Relaxed structures: SnSi2Ge3

One point defect at a time was put into SnSi2Ge3: Si vacancy (site 1 of 2); Si vacancy (site 2 of 2); Ge vacancy (site 4 of 4). The perfect cell has 24 atoms. Its lattice was held, and the atoms relaxed.

A neutral Si vacancy (site 1 of 2) in SnSi2Ge3 (P-4m2), 24-atom cell, relaxed in r2SCAN:
23
Lattice="4.0512 4.0512 0 -4.0512 4.0512 0 0 4.0512 17.2509" pbc="T T T"
Si 0 2.026 1.273
Si 0 6.077 1.273
Ge -0.002 4.051 2.656
Ge 0.002 8.102 2.656
Si -2.026 4.051 4.018
Si 2.026 4.051 4.034
Ge -2.026 6.073 5.37
Ge 2.026 6.08 5.37
Sn 0 2.026 7.015
Sn 0 6.077 7.015
Ge 0.001 4.051 8.637
Ge -0.001 8.102 8.637
Sn -2.026 8.102 10.265
Sn 2.026 8.102 10.256
Ge -2.026 6.08 11.91
Ge 2.026 6.073 11.91
Si 0 6.077 13.274
Si 0 10.128 13.274
Ge -0.001 4.051 14.636
Ge 0.001 8.102 14.636
Si -2.026 8.102 15.901
Ge -2.026 6.08 17.172
Ge 2.026 6.074 17.172

A neutral Si vacancy (site 1 of 2) in SnSi2Ge3 (P-4m2), 24-atom cell, relaxed in PBEsol:
23
Lattice="4.0504 4.0504 0 -4.0504 4.0504 0 0 4.0504 17.18" pbc="T T T"
Si 0 2.025 1.162
Si 0 6.076 1.162
Ge -0.03 4.05 2.545
Ge 0.03 8.101 2.545
Si 2.025 4.05 3.914
Si -2.025 4.05 3.954
Ge -2.025 6.09 5.292
Ge 2.025 6.062 5.292
Sn 0 2.025 6.971
Sn 0 6.076 6.971
Ge -0.037 4.05 8.631
Ge 0.037 8.101 8.631
Sn -2.025 8.101 10.228
Sn 2.025 8.101 10.331
Ge 2.025 6.018 11.981
Ge -2.025 6.134 11.981
Si 0 6.076 13.344
Si 0 10.126 13.344
Ge -0.163 4.05 14.755
Ge 0.163 8.101 14.755
Si -2.025 8.101 15.795
Ge 2.025 6.162 16.958
Ge 2.025 10.039 16.958

A neutral Si vacancy (site 2 of 2) in SnSi2Ge3 (P-4m2), 24-atom cell, relaxed in r2SCAN:
23
Lattice="4.0512 4.0512 0 -4.0512 4.0512 0 0 4.0512 17.2509" pbc="T T T"
Ge 1.858 2.113 0.162
Ge 1.905 6.174 0.158
Si -0.156 6.176 1.488
Si -0.166 2.122 1.593
Ge -0.184 4.217 2.92
Ge -0.236 8.136 2.922
Si 1.804 4.193 4.328
Ge -2.248 4.133 4.352
Ge 2.216 6.149 5.678
Sn -2.921 6.226 6.035
Sn 0.078 6.168 7.385
Ge 0.086 3.662 8.503
Ge 0.068 8.668 8.5
Sn 2.056 8.14 10.176
Sn -1.974 8.2 10.189
Ge -2.005 6.146 11.881
Ge 1.954 6.15 11.912
Si -0.036 10.21 13.225
Si -0.051 6.159 13.299
Ge -0.084 4.116 14.651
Ge -0.083 8.206 14.651
Si -2.126 8.194 16.026
Si 1.925 8.191 16.034

A neutral Si vacancy (site 2 of 2) in SnSi2Ge3 (P-4m2), 24-atom cell, relaxed in PBEsol:
23
Lattice="4.0504 4.0504 0 -4.0504 4.0504 0 0 4.0504 17.18" pbc="T T T"
Ge 1.862 2.112 0.162
Ge 1.918 6.173 0.169
Si -0.147 6.172 1.488
Si -0.144 2.12 1.605
Ge -0.156 4.215 2.929
Ge -0.208 8.131 2.929
Si 1.838 4.209 4.338
Ge -2.213 4.101 4.364
Ge 2.291 6.137 5.747
Sn -2.83 6.217 5.99
Sn 0.08 6.162 7.408
Ge 0.021 3.575 8.418
Ge 0.007 8.754 8.402
Sn -2.03 8.195 10.111
Sn 1.995 8.159 10.102
Ge -2.025 6.151 11.82
Ge 1.929 6.154 11.835
Si -0.066 6.161 13.239
Si -0.057 10.213 13.152
Ge -0.093 4.114 14.585
Ge -0.09 8.211 14.583
Si -2.127 8.191 15.96
Si 1.922 8.192 15.969

A neutral Ge vacancy (site 4 of 4) in SnSi2Ge3 (P-4m2), 24-atom cell, relaxed in r2SCAN:
{"group": "I-42m", "cell": {"a": 5.729, "c": 34.502}, "sites": [["Ge", "2b", 0, 0, 0.5], ["Ge", "4d", 0, 0.5, 0.25], ["Ge", "4e", 0, 0, 0.1699], ["Ge", "4e", 0, 0, 0.3282], ["Ge", "8h", 0, 0.5, 0.0919], ["Si", "8i", 0.2452, 0.2452, 0.3689], ["Si", "8i", 0.2482, 0.2482, 0.2104], ["Sn", "8i", 0.2087, 0.2087, 0.043]]}

A neutral Ge vacancy (site 4 of 4) in SnSi2Ge3 (P-4m2), 24-atom cell, relaxed in PBEsol:
{"group": "I-42m", "cell": {"a": 5.728, "c": 34.36}, "sites": [["Ge", "2b", 0, 0, 0.5], ["Ge", "4d", 0, 0.5, 0.25], ["Ge", "4e", 0, 0, 0.1694], ["Ge", "4e", 0, 0, 0.3284], ["Ge", "8h", 0, 0.5, 0.0911], ["Si", "8i", 0.2449, 0.2449, 0.3695], ["Si", "8i", 0.2477, 0.2477, 0.2103], ["Sn", "8i", 0.2037, 0.2037, 0.0412]]}
